Relaxed structures: NbWS2Se2

One point defect at a time was put into NbWS2Se2: S vacancy; Se vacancy; S interstitial. The perfect cell has 24 atoms. Its lattice was held, and the atoms relaxed.

A neutral S vacancy in NbWS2Se2 (P-6m2), 24-atom cell, relaxed in PBE+D3(BJ) (VASP):
{"group": "P3m1", "cell": {"a": 6.548, "c": 12.406}, "sites": [["Nb", "1a", 0, 0, 0], ["Nb", "3d", 0.5004, 0.0009, 0.0001], ["S", "1a", 0, 0, 0.3787], ["S", "3d", 0.0063, 0.5031, 0.3768], ["S", "3d", 0.5014, 0.0027, 0.6229], ["Se", "1c", "2/3", "1/3", 0.1405], ["Se", "1c", "2/3", "1/3", 0.8591], ["Se", "3d", 0.1666, 0.3332, 0.1399], ["Se", "3d", 0.1667, 0.3333, 0.8595], ["W", "1c", "2/3", "1/3", 0.4991], ["W", "3d", 0.1644, 0.3287, 0.5004]]}

A neutral Se vacancy in NbWS2Se2 (P-6m2), 24-atom cell, relaxed in PBE+D3(BJ) (VASP):
{"group": "P3m1", "cell": {"a": 6.548, "c": 12.406}, "sites": [["Nb", "1b", "1/3", "2/3", 0.9978], ["Nb", "3d", 0.3398, 0.1699, 0.999], ["S", "1b", "1/3", "2/3", 0.3771], ["S", "1b", "1/3", "2/3", 0.6242], ["S", "3d", 0.333, 0.1665, 0.3772], ["S", "3d", 0.3333, 0.1667, 0.6244], ["Se", "1a", 0, 0, 0.8621], ["Se", "3d", 0.0006, 0.5003, 0.1398], ["Se", "3d", 0.5015, 0.0029, 0.8582], ["W", "1a", 0, 0, 0.501], ["W", "3d", 0.5, 0.0001, 0.5008]]}

A neutral S interstitial in NbWS2Se2 (P-6m2), 24-atom cell, relaxed in PBE+D3(BJ) (VASP) (doubtful: the cells may differ in a second way, such as a distortion that only some of them made, so their differences needn't come from the stated change):
25
Lattice="6.5483 0 0 -3.2741 5.671 0 0 0 12.4056" pbc="T T T"
S 5.914 0.366 1.325
Se 2.248 0.364 1.575
Se 0.818 3.309 1.644
Se 4.083 3.542 1.575
Se 4.233 1.337 2.564
S -0.742 2.341 4.813
S 2.502 2.336 4.802
S 0.876 5.143 4.813
S -2.404 5.169 4.784
W 0.877 1.379 6.329
W 4.15 1.385 6.325
W -0.772 4.226 6.329
W 2.519 4.222 6.329
S -0.767 2.33 7.849
S 0.873 5.17 7.849
S 2.514 2.329 7.851
S -2.402 5.168 7.862
Se 0.81 3.313 10.396
Se 2.485 0.482 10.525
Se 5.719 0.479 10.504
Se 4.1 3.278 10.525
Nb 0.828 1.51 12.188
Nb -0.745 4.211 12.207
Nb 2.38 4.199 12.188
Nb 4.102 1.412 12.263
